Relaxed structures: HfTaW2C4

Biaxial strain was applied to HfTaW2C4 in the (001) plane. Positive strain is tensile. Indices refer to the conventional cell of the ordered crystal (C2/m). The atoms and the rest of the lattice relaxed, so that the only stress is the imposed one.

HfTaW2C4 (C2/m), relaxed in r2SCAN (VASP):
{"group": "C2/m", "cell": {"a": 10.4, "b": 3.138, "c": 5.491, "beta": 99.4}, "sites": [["C", "4i", 0.1213, 0.5, 0.3734], ["C", "4i", 0.1335, 0, 0.8724], ["Hf", "2b", 0, 0.5, 0], ["Ta", "2c", 0, 0, 0.5], ["W", "4i", 0.2498, 0.5, 0.7225]]}

HfTaW2C4 (C2/m), relaxed in PBEsol (Quantum ESPRESSO):
{"group": "C2/m", "cell": {"a": 10.336, "b": 3.123, "c": 5.457, "beta": 99.71}, "sites": [["C", "4i", 0.1222, 0.5, 0.3749], ["C", "4i", 0.1342, 0, 0.8737], ["Hf", "2b", 0, 0.5, 0], ["Ta", "2c", 0, 0, 0.5], ["W", "4i", 0.2497, 0, 0.2734]]}

HfTaW2C4 (C2/m), relaxed in OFR2 (VASP):
{"group": "C2/m", "cell": {"a": 10.384, "b": 3.135, "c": 5.482, "beta": 99.48}, "sites": [["C", "4i", 0.1212, 0.5, 0.3732], ["C", "4i", 0.1338, 0, 0.8733], ["Hf", "2b", 0, 0.5, 0], ["Ta", "2c", 0, 0, 0.5], ["W", "4i", 0.25, 0.5, 0.7232]]}

HfTaW2C4 (C2/m), -0.8% biaxial strain in the (001) plane, relaxed in r2SCAN (VASP):
{"group": "C2/m", "cell": {"a": 10.317, "b": 3.113, "c": 5.517, "beta": 99.44}, "sites": [["C", "4i", 0.1212, 0.5, 0.3728], ["C", "4i", 0.1336, 0, 0.8726], ["Hf", "2b", 0, 0.5, 0], ["Ta", "2c", 0, 0, 0.5], ["W", "4i", 0.2493, 0.5, 0.7221]]}

HfTaW2C4 (C2/m), -0.8% biaxial strain in the (001) plane, relaxed in PBEsol (Quantum ESPRESSO):
{"group": "C2/m", "cell": {"a": 10.253, "b": 3.098, "c": 5.485, "beta": 99.79}, "sites": [["C", "4i", 0.122, 0.5, 0.3743], ["C", "4i", 0.1344, 0, 0.874], ["Hf", "2b", 0, 0.5, 0], ["Ta", "2c", 0, 0, 0.5], ["W", "4i", 0.2499, 0.5, 0.7259]]}

HfTaW2C4 (C2/m), -0.8% biaxial strain in the (001) plane, relaxed in OFR2 (VASP):
{"group": "C2/m", "cell": {"a": 10.301, "b": 3.11, "c": 5.51, "beta": 99.54}, "sites": [["C", "4i", 0.1211, 0.5, 0.3726], ["C", "4i", 0.1339, 0, 0.8736], ["Hf", "2b", 0, 0.5, 0], ["Ta", "2c", 0, 0, 0.5], ["W", "4i", 0.2495, 0.5, 0.7227]]}

HfTaW2C4 (C2/m), +0.8% biaxial strain in the (001) plane, relaxed in r2SCAN (VASP):
{"group": "C2/m", "cell": {"a": 10.484, "b": 3.163, "c": 5.466, "beta": 99.39}, "sites": [["C", "4i", 0.1214, 0.5, 0.374], ["C", "4i", 0.1333, 0, 0.8722], ["Hf", "2b", 0, 0.5, 0], ["Ta", "2c", 0, 0, 0.5], ["W", "4i", 0.2498, 0, 0.2771]]}

HfTaW2C4 (C2/m), +0.8% biaxial strain in the (001) plane, relaxed in PBEsol (Quantum ESPRESSO):
{"group": "C2/m", "cell": {"a": 10.419, "b": 3.148, "c": 5.43, "beta": 99.63}, "sites": [["C", "4i", 0.1224, 0.5, 0.3755], ["C", "4i", 0.1341, 0, 0.8735], ["Hf", "2b", 0, 0.5, 0], ["Ta", "2c", 0, 0, 0.5], ["W", "4i", 0.2493, 0, 0.273]]}

HfTaW2C4 (C2/m), +0.8% biaxial strain in the (001) plane, relaxed in OFR2 (VASP):
{"group": "C2/m", "cell": {"a": 10.467, "b": 3.16, "c": 5.456, "beta": 99.43}, "sites": [["C", "4i", 0.1213, 0.5, 0.3739], ["C", "4i", 0.1336, 0, 0.8731], ["Hf", "2b", 0, 0.5, 0], ["Ta", "2c", 0, 0, 0.5], ["W", "4i", 0.2496, 0, 0.2765]]}

HfTaW2C4 (C2/m), +1.6% biaxial strain in the (001) plane, relaxed in r2SCAN (VASP):
{"group": "C2/m", "cell": {"a": 10.567, "b": 3.189, "c": 5.442, "beta": 99.4}, "sites": [["C", "4i", 0.1215, 0.5, 0.3746], ["C", "4i", 0.1332, 0, 0.8721], ["Hf", "2b", 0, 0.5, 0], ["Ta", "2c", 0, 0, 0.5], ["W", "4i", 0.2493, 0, 0.2769]]}

HfTaW2C4 (C2/m), +1.6% biaxial strain in the (001) plane, relaxed in PBEsol (Quantum ESPRESSO):
{"group": "C2/m", "cell": {"a": 10.501, "b": 3.173, "c": 5.406, "beta": 99.58}, "sites": [["C", "4i", 0.1226, 0.5, 0.376], ["C", "4i", 0.1339, 0, 0.8733], ["Hf", "2b", 0, 0.5, 0], ["Ta", "2c", 0, 0, 0.5], ["W", "4i", 0.2489, 0, 0.2725]]}

HfTaW2C4 (C2/m), +1.6% biaxial strain in the (001) plane, relaxed in OFR2 (VASP):
{"group": "C2/m", "cell": {"a": 10.55, "b": 3.185, "c": 5.431, "beta": 99.41}, "sites": [["C", "4i", 0.1214, 0.5, 0.3745], ["C", "4i", 0.1335, 0, 0.873], ["Hf", "2b", 0, 0.5, 0], ["Ta", "2c", 0, 0, 0.5], ["W", "4i", 0.2492, 0, 0.2761]]}

HfTaW2C4 (C2/m), +1.6% biaxial strain in the (001) plane, other dimensions held, relaxed in r2SCAN (VASP):
{"group": "C2/m", "cell": {"a": 10.567, "b": 3.189, "c": 5.494, "beta": 99.55}, "sites": [["C", "4i", 0.1214, 0.5, 0.3743], ["C", "4i", 0.1332, 0, 0.8715], ["Hf", "2b", 0, 0.5, 0], ["Ta", "2c", 0, 0, 0.5], ["W", "4i", 0.2497, 0, 0.278]]}

HfTaW2C4 (C2/m), +1.6% biaxial strain in the (001) plane, other dimensions held, relaxed in PBEsol (Quantum ESPRESSO):
{"group": "C2/m", "cell": {"a": 10.501, "b": 3.173, "c": 5.459, "beta": 99.86}, "sites": [["C", "4i", 0.1224, 0.5, 0.3759], ["C", "4i", 0.1341, 0, 0.8729], ["Hf", "2b", 0, 0.5, 0], ["Ta", "2c", 0, 0, 0.5], ["W", "4i", 0.2491, 0, 0.2736]]}

HfTaW2C4 (C2/m), +1.6% biaxial strain in the (001) plane, other dimensions held, relaxed in OFR2 (VASP):
{"group": "C2/m", "cell": {"a": 10.55, "b": 3.185, "c": 5.485, "beta": 99.63}, "sites": [["C", "4i", 0.1213, 0.5, 0.3743], ["C", "4i", 0.1335, 0, 0.8725], ["Hf", "2b", 0, 0.5, 0], ["Ta", "2c", 0, 0, 0.5], ["W", "4i", 0.2494, 0, 0.2772]]}
